Relaxed structures: IrRh2Pt

In IrRh2Pt, every Ir atom was replaced by Cu, Zn or Ru. Each began in the structure of IrRh2Pt, and the atoms and the lattice relaxed within its symmetry.

IrRh2Pt (I4/mmm), relaxed in PBEsol (our DFT code):
{"group": "I4/mmm", "cell": {"a": 3.821, "c": 7.663}, "sites": [["Ir", "2a", 0, 0, 0], ["Pt", "2b", 0, 0, 0.5], ["Rh", "4d", 0, 0.5, 0.25]]}

IrRh2Pt (I4/mmm), relaxed in AM05 (VASP):
{"group": "I4/mmm", "cell": {"a": 3.81, "c": 7.641}, "sites": [["Ir", "2a", 0, 0, 0], ["Pt", "2b", 0, 0, 0.5], ["Rh", "4d", 0, 0.5, 0.25]]}

IrRh2Pt (I4/mmm), relaxed in r2SCAN+SOC (our DFT code):
{"group": "I4/mmm", "cell": {"a": 3.841, "c": 7.706}, "sites": [["Ir", "2a", 0, 0, 0], ["Pt", "2b", 0, 0, 0.5], ["Rh", "4d", 0, 0.5, 0.25]]}

CuRh2Pt (I4/mmm), relaxed in PBEsol (our DFT code):
{"group": "I4/mmm", "cell": {"a": 3.777, "c": 7.517}, "sites": [["Cu", "2a", 0, 0, 0], ["Pt", "2b", 0, 0, 0.5], ["Rh", "4d", 0, 0.5, 0.25]]}

CuRh2Pt (I4/mmm), relaxed in AM05 (VASP):
{"group": "I4/mmm", "cell": {"a": 3.767, "c": 7.497}, "sites": [["Cu", "2a", 0, 0, 0], ["Pt", "2b", 0, 0, 0.5], ["Rh", "4d", 0, 0.5, 0.25]]}

CuRh2Pt (I4/mmm), relaxed in r2SCAN+SOC (our DFT code):
{"group": "I4/mmm", "cell": {"a": 3.798, "c": 7.549}, "sites": [["Cu", "2a", 0, 0, 0], ["Pt", "2b", 0, 0, 0.5], ["Rh", "4d", 0, 0.5, 0.25]]}

ZnRh2Pt (I4/mmm), relaxed in PBEsol (our DFT code):
{"group": "I4/mmm", "cell": {"a": 3.838, "c": 7.488}, "sites": [["Pt", "2b", 0, 0, 0.5], ["Rh", "4d", 0, 0.5, 0.25], ["Zn", "2a", 0, 0, 0]]}

ZnRh2Pt (I4/mmm), relaxed in AM05 (VASP):
{"group": "I4/mmm", "cell": {"a": 3.829, "c": 7.474}, "sites": [["Pt", "2b", 0, 0, 0.5], ["Rh", "4d", 0, 0.5, 0.25], ["Zn", "2a", 0, 0, 0]]}

ZnRh2Pt (I4/mmm), relaxed in r2SCAN+SOC (our DFT code):
{"group": "I4/mmm", "cell": {"a": 3.866, "c": 7.492}, "sites": [["Pt", "2b", 0, 0, 0.5], ["Rh", "4d", 0, 0.5, 0.25], ["Zn", "2a", 0, 0, 0]]}

RuRh2Pt (I4/mmm), relaxed in AM05 (VASP):
{"group": "I4/mmm", "cell": {"a": 3.79, "c": 7.608}, "sites": [["Pt", "2b", 0, 0, 0.5], ["Rh", "4d", 0, 0.5, 0.25], ["Ru", "2a", 0, 0, 0]]}

CuRh2Pt (I4/mmm), held on the lattice of IrRh2Pt, relaxed in r2SCAN (our DFT code):
{"group": "I4/mmm", "cell": {"a": 3.839, "c": 7.705}, "sites": [["Cu", "2a", 0, 0, 0], ["Pt", "2b", 0, 0, 0.5], ["Rh", "4d", 0, 0.5, 0.25]]}

CuRh2Pt (I4/mmm), held on the lattice of IrRh2Pt, relaxed in PBEsol (our DFT code):
{"group": "I4/mmm", "cell": {"a": 3.821, "c": 7.663}, "sites": [["Cu", "2a", 0, 0, 0], ["Pt", "2b", 0, 0, 0.5], ["Rh", "4d", 0, 0.5, 0.25]]}

CuRh2Pt (I4/mmm), held on the lattice of IrRh2Pt, relaxed in AM05 (VASP):
{"group": "I4/mmm", "cell": {"a": 3.81, "c": 7.641}, "sites": [["Cu", "2a", 0, 0, 0], ["Pt", "2b", 0, 0, 0.5], ["Rh", "4d", 0, 0.5, 0.25]]}

CuRh2Pt (I4/mmm), held on the lattice of IrRh2Pt, relaxed in r2SCAN+SOC (our DFT code):
{"group": "I4/mmm", "cell": {"a": 3.841, "c": 7.706}, "sites": [["Cu", "2a", 0, 0, 0], ["Pt", "2b", 0, 0, 0.5], ["Rh", "4d", 0, 0.5, 0.25]]}
